Relaxed structures: In2AlAs3

In In2AlAs3, one In atom in 16 (site 1 of 2) was replaced by Zn, Cd or Sn. All runs used one cell of 48 atoms, in which the atoms and the lattice relaxed.

In2AlAs3 (P63mc), relaxed in r2SCAN+D3(BJ):
{"group": "P6_3mc", "cell": {"a": 4.183, "c": 20.702}, "sites": [["Al", "2b", "1/3", "2/3", 0.1668], ["As", "2b", "1/3", "2/3", 0.0484], ["As", "2b", "1/3", "2/3", 0.3756], ["As", "2b", "1/3", "2/3", 0.7019], ["In", "2b", "1/3", "2/3", 0.5022], ["In", "2b", "1/3", "2/3", 0.8295]]}

Zn substituting for In (site 1 of 2) in In2AlAs3 (P63mc), 1 in 16, relaxed in r2SCAN:
{"group": "P3m1", "cell": {"a": 8.361, "c": 20.79}, "sites": [["Al", "1a", 0, 0, 0.834], ["Al", "1b", "1/3", "2/3", 0.3307], ["Al", "3d", 0.3288, 0.1644, 0.3308], ["Al", "3d", 0.5002, 0.0005, 0.8347], ["As", "1a", 0, 0, 0.2921], ["As", "1a", 0, 0, 0.624], ["As", "1a", 0, 0, 0.9517], ["As", "1b", "1/3", "2/3", 0.1247], ["As", "1b", "1/3", "2/3", 0.4499], ["As", "1b", "1/3", "2/3", 0.7988], ["As", "3d", 0.0003, 0.5002, 0.6236], ["As", "3d", 0.3141, 0.157, 0.1271], ["As", "3d", 0.3328, 0.1664, 0.45], ["As", "3d", 0.3336, 0.1668, 0.7983], ["As", "3d", 0.5004, 0.0008, 0.2968], ["As", "3d", 0.501, 0.002, 0.9528], ["In", "1a", 0, 0, 0.4974], ["In", "1b", "1/3", "2/3", 0.6714], ["In", "1b", "1/3", "2/3", 0.9988], ["In", "3d", 0.3315, 0.1658, 0.0015], ["In", "3d", 0.3338, 0.1669, 0.6711], ["In", "3d", 0.5001, 0.0001, 0.4969], ["In", "3d", 0.5029, 0.0057, 0.1689], ["Zn", "1a", 0, 0, 0.1731]]}

Zn substituting for In (site 1 of 2) in In2AlAs3 (P63mc), 1 in 16, relaxed in PBEsol:
{"group": "P3m1", "cell": {"a": 8.338, "c": 20.714}, "sites": [["Al", "1a", 0, 0, 0.8337], ["Al", "1b", "1/3", "2/3", 0.3302], ["Al", "3d", 0.3287, 0.1644, 0.3305], ["Al", "3d", 0.5002, 0.0005, 0.8346], ["As", "1a", 0, 0, 0.2917], ["As", "1a", 0, 0, 0.6242], ["As", "1a", 0, 0, 0.9518], ["As", "1b", "1/3", "2/3", 0.125], ["As", "1b", "1/3", "2/3", 0.4497], ["As", "1b", "1/3", "2/3", 0.7989], ["As", "3d", 0.0004, 0.5002, 0.6236], ["As", "3d", 0.3127, 0.1563, 0.1274], ["As", "3d", 0.3327, 0.1664, 0.4501], ["As", "3d", 0.3337, 0.1668, 0.7983], ["As", "3d", 0.5005, 0.001, 0.2965], ["As", "3d", 0.5011, 0.0021, 0.9531], ["In", "1a", 0, 0, 0.4976], ["In", "1b", "1/3", "2/3", 0.6716], ["In", "1b", "1/3", "2/3", 0.999], ["In", "3d", 0, 0.5, 0.4969], ["In", "3d", 0.3314, 0.1657, 0.0017], ["In", "3d", 0.3339, 0.1669, 0.6712], ["In", "3d", 0.5032, 0.0064, 0.1686], ["Zn", "1a", 0, 0, 0.1732]]}

Zn substituting for In (site 1 of 2) in In2AlAs3 (P63mc), 1 in 16, relaxed in r2SCAN+D3(BJ):
{"group": "P3m1", "cell": {"a": 8.318, "c": 20.698}, "sites": [["Al", "1a", 0, 0, 0.8338], ["Al", "1b", "1/3", "2/3", 0.3305], ["Al", "3d", 0.3288, 0.1644, 0.3307], ["Al", "3d", 0.5002, 0.0005, 0.8346], ["As", "1a", 0, 0, 0.2922], ["As", "1a", 0, 0, 0.624], ["As", "1a", 0, 0, 0.9515], ["As", "1b", "1/3", "2/3", 0.1248], ["As", "1b", "1/3", "2/3", 0.4497], ["As", "1b", "1/3", "2/3", 0.7989], ["As", "3d", 0.0004, 0.5002, 0.6236], ["As", "3d", 0.3136, 0.1568, 0.1272], ["As", "3d", 0.3328, 0.1664, 0.4499], ["As", "3d", 0.3336, 0.1668, 0.7984], ["As", "3d", 0.5004, 0.0009, 0.2968], ["As", "3d", 0.501, 0.0021, 0.9528], ["In", "1a", 0, 0, 0.4975], ["In", "1b", "1/3", "2/3", 0.6716], ["In", "1b", "1/3", "2/3", 0.9989], ["In", "3d", 0.3315, 0.1657, 0.0016], ["In", "3d", 0.3338, 0.1669, 0.6712], ["In", "3d", 0.5, 0.0001, 0.4969], ["In", "3d", 0.503, 0.0059, 0.169], ["Zn", "1a", 0, 0, 0.1734]]}

Cd substituting for In (site 1 of 2) in In2AlAs3 (P63mc), 1 in 16, spin-polarized, relaxed in r2SCAN:
{"group": "P3m1", "cell": {"a": 8.386, "c": 20.864}, "sites": [["Al", "1a", 0, 0, 0.8336], ["Al", "1b", "1/3", "2/3", 0.3321], ["Al", "3d", 0.0002, 0.5001, 0.8331], ["Al", "3d", 0.3313, 0.1657, 0.3335], ["As", "1a", 0, 0, 0.3001], ["As", "1a", 0, 0, 0.6237], ["As", "1a", 0, 0, 0.9515], ["As", "1b", "1/3", "2/3", 0.1247], ["As", "1b", "1/3", "2/3", 0.4508], ["As", "1b", "1/3", "2/3", 0.7976], ["As", "3d", 0.0001, 0.5001, 0.6244], ["As", "3d", 0.0004, 0.5002, 0.9509], ["As", "3d", 0.329, 0.1645, 0.1236], ["As", "3d", 0.3332, 0.1666, 0.7977], ["As", "3d", 0.3346, 0.1673, 0.4518], ["As", "3d", 0.5004, 0.0008, 0.2974], ["Cd", "1a", 0, 0, 0.1752], ["In", "1a", 0, 0, 0.4971], ["In", "1b", "1/3", "2/3", 0.6707], ["In", "1b", "1/3", "2/3", 0.9985], ["In", "3d", 0.0006, 0.5003, 0.4981], ["In", "3d", 0.3328, 0.1664, 0.6706], ["In", "3d", 0.3347, 0.1674, 0.9985], ["In", "3d", 0.502, 0.004, 0.1699]]}

Cd substituting for In (site 1 of 2) in In2AlAs3 (P63mc), 1 in 16, spin-polarized, relaxed in PBEsol:
{"group": "P3m1", "cell": {"a": 8.362, "c": 20.784}, "sites": [["Al", "1a", 0, 0, 0.8335], ["Al", "1b", "1/3", "2/3", 0.3315], ["Al", "3d", 0.0002, 0.5001, 0.833], ["Al", "3d", 0.3316, 0.1658, 0.333], ["As", "1a", 0, 0, 0.2999], ["As", "1a", 0, 0, 0.6236], ["As", "1a", 0, 0, 0.9518], ["As", "1b", "1/3", "2/3", 0.125], ["As", "1b", "1/3", "2/3", 0.4507], ["As", "1b", "1/3", "2/3", 0.7978], ["As", "3d", 0.0002, 0.5001, 0.6244], ["As", "3d", 0.0004, 0.5002, 0.9513], ["As", "3d", 0.3268, 0.1634, 0.1239], ["As", "3d", 0.3332, 0.1666, 0.7978], ["As", "3d", 0.3347, 0.1674, 0.4518], ["As", "3d", 0.5005, 0.0009, 0.2971], ["Cd", "1a", 0, 0, 0.1754], ["In", "1a", 0, 0, 0.497], ["In", "1b", "1/3", "2/3", 0.671], ["In", "1b", "1/3", "2/3", 0.9989], ["In", "3d", 0.0007, 0.5004, 0.4981], ["In", "3d", 0.3328, 0.1664, 0.6707], ["In", "3d", 0.3346, 0.1673, 0.9987], ["In", "3d", 0.5025, 0.005, 0.1694]]}

Cd substituting for In (site 1 of 2) in In2AlAs3 (P63mc), 1 in 16, spin-polarized, relaxed in r2SCAN+D3(BJ):
{"group": "P3m1", "cell": {"a": 8.343, "c": 20.773}, "sites": [["Al", "1a", 0, 0, 0.8335], ["Al", "1b", "1/3", "2/3", 0.332], ["Al", "3d", 0.0002, 0.5001, 0.833], ["Al", "3d", 0.3315, 0.1657, 0.3334], ["As", "1a", 0, 0, 0.3003], ["As", "1a", 0, 0, 0.6236], ["As", "1a", 0, 0, 0.9514], ["As", "1b", "1/3", "2/3", 0.1247], ["As", "1b", "1/3", "2/3", 0.4506], ["As", "1b", "1/3", "2/3", 0.7977], ["As", "3d", 0.0002, 0.5001, 0.6243], ["As", "3d", 0.0005, 0.5002, 0.9508], ["As", "3d", 0.3286, 0.1643, 0.1236], ["As", "3d", 0.3332, 0.1666, 0.7978], ["As", "3d", 0.3347, 0.1674, 0.4517], ["As", "3d", 0.5004, 0.0008, 0.2974], ["Cd", "1a", 0, 0, 0.1755], ["In", "1a", 0, 0, 0.497], ["In", "1b", "1/3", "2/3", 0.6709], ["In", "1b", "1/3", "2/3", 0.9986], ["In", "3d", 0.0007, 0.5003, 0.4981], ["In", "3d", 0.3328, 0.1664, 0.6707], ["In", "3d", 0.3347, 0.1673, 0.9985], ["In", "3d", 0.5021, 0.0042, 0.1699]]}

Sn substituting for In (site 1 of 2) in In2AlAs3 (P63mc), 1 in 16, relaxed in r2SCAN:
{"group": "P3m1", "cell": {"a": 8.425, "c": 20.836}, "sites": [["Al", "1a", 0, 0, 0.8323], ["Al", "1b", "1/3", "2/3", 0.3352], ["Al", "3d", 0.3359, 0.168, 0.3336], ["Al", "3d", 0.5, 0.0001, 0.8327], ["As", "1a", 0, 0, 0.2978], ["As", "1a", 0, 0, 0.6248], ["As", "1a", 0, 0, 0.951], ["As", "1b", "1/3", "2/3", 0.1233], ["As", "1b", "1/3", "2/3", 0.4525], ["As", "1b", "1/3", "2/3", 0.798], ["As", "3d", 0, 0.5, 0.9513], ["As", "3d", 0.0008, 0.5004, 0.2992], ["As", "3d", 0.3326, 0.1663, 0.4512], ["As", "3d", 0.3334, 0.1667, 0.798], ["As", "3d", 0.3372, 0.1686, 0.1246], ["As", "3d", 0.5001, 0.0002, 0.6244], ["In", "1a", 0, 0, 0.4982], ["In", "1b", "1/3", "2/3", 0.6701], ["In", "1b", "1/3", "2/3", 0.9962], ["In", "3d", 0.0054, 0.5027, 0.1726], ["In", "3d", 0.3328, 0.1664, 0.9962], ["In", "3d", 0.3336, 0.1668, 0.6702], ["In", "3d", 0.5004, 0.0008, 0.4977], ["Sn", "1a", 0, 0, 0.1693]]}

Sn substituting for In (site 1 of 2) in In2AlAs3 (P63mc), 1 in 16, relaxed in PBEsol:
{"group": "P3m1", "cell": {"a": 8.405, "c": 20.748}, "sites": [["Al", "1a", 0, 0, 0.8317], ["Al", "1b", "1/3", "2/3", 0.3352], ["Al", "3d", 0.3357, 0.1678, 0.3332], ["Al", "3d", 0.5, 0, 0.8323], ["As", "1a", 0, 0, 0.2977], ["As", "1a", 0, 0, 0.6251], ["As", "1a", 0, 0, 0.9509], ["As", "1b", "1/3", "2/3", 0.1231], ["As", "1b", "1/3", "2/3", 0.4529], ["As", "1b", "1/3", "2/3", 0.798], ["As", "3d", 0.001, 0.5005, 0.2994], ["As", "3d", 0.3322, 0.1661, 0.4514], ["As", "3d", 0.3335, 0.1667, 0.798], ["As", "3d", 0.338, 0.169, 0.1247], ["As", "3d", 0.5, 0.0001, 0.9514], ["As", "3d", 0.5001, 0.0002, 0.6245], ["In", "1a", 0, 0, 0.4986], ["In", "1b", "1/3", "2/3", 0.6701], ["In", "1b", "1/3", "2/3", 0.9959], ["In", "3d", 0.0061, 0.503, 0.1728], ["In", "3d", 0.3324, 0.1662, 0.9962], ["In", "3d", 0.3338, 0.1669, 0.6703], ["In", "3d", 0.5005, 0.001, 0.4977], ["Sn", "1a", 0, 0, 0.1691]]}

Sn substituting for In (site 1 of 2) in In2AlAs3 (P63mc), 1 in 16, relaxed in r2SCAN+D3(BJ):
{"group": "P3m1", "cell": {"a": 8.382, "c": 20.744}, "sites": [["Al", "1a", 0, 0, 0.8322], ["Al", "1b", "1/3", "2/3", 0.3352], ["Al", "3d", 0.3358, 0.1679, 0.3334], ["Al", "3d", 0.5, 0.0001, 0.8326], ["As", "1a", 0, 0, 0.2977], ["As", "1a", 0, 0, 0.6248], ["As", "1a", 0, 0, 0.9509], ["As", "1b", "1/3", "2/3", 0.1231], ["As", "1b", "1/3", "2/3", 0.4525], ["As", "1b", "1/3", "2/3", 0.7981], ["As", "3d", 0.0009, 0.5004, 0.2993], ["As", "3d", 0.3325, 0.1662, 0.4511], ["As", "3d", 0.3334, 0.1667, 0.7981], ["As", "3d", 0.3373, 0.1686, 0.1246], ["As", "3d", 0.5, 0.0001, 0.9512], ["As", "3d", 0.5001, 0.0002, 0.6243], ["In", "1a", 0, 0, 0.4983], ["In", "1b", "1/3", "2/3", 0.6702], ["In", "1b", "1/3", "2/3", 0.9961], ["In", "3d", 0.0056, 0.5028, 0.1728], ["In", "3d", 0.3327, 0.1663, 0.9963], ["In", "3d", 0.3336, 0.1668, 0.6704], ["In", "3d", 0.5005, 0.0009, 0.4978], ["Sn", "1a", 0, 0, 0.1693]]}
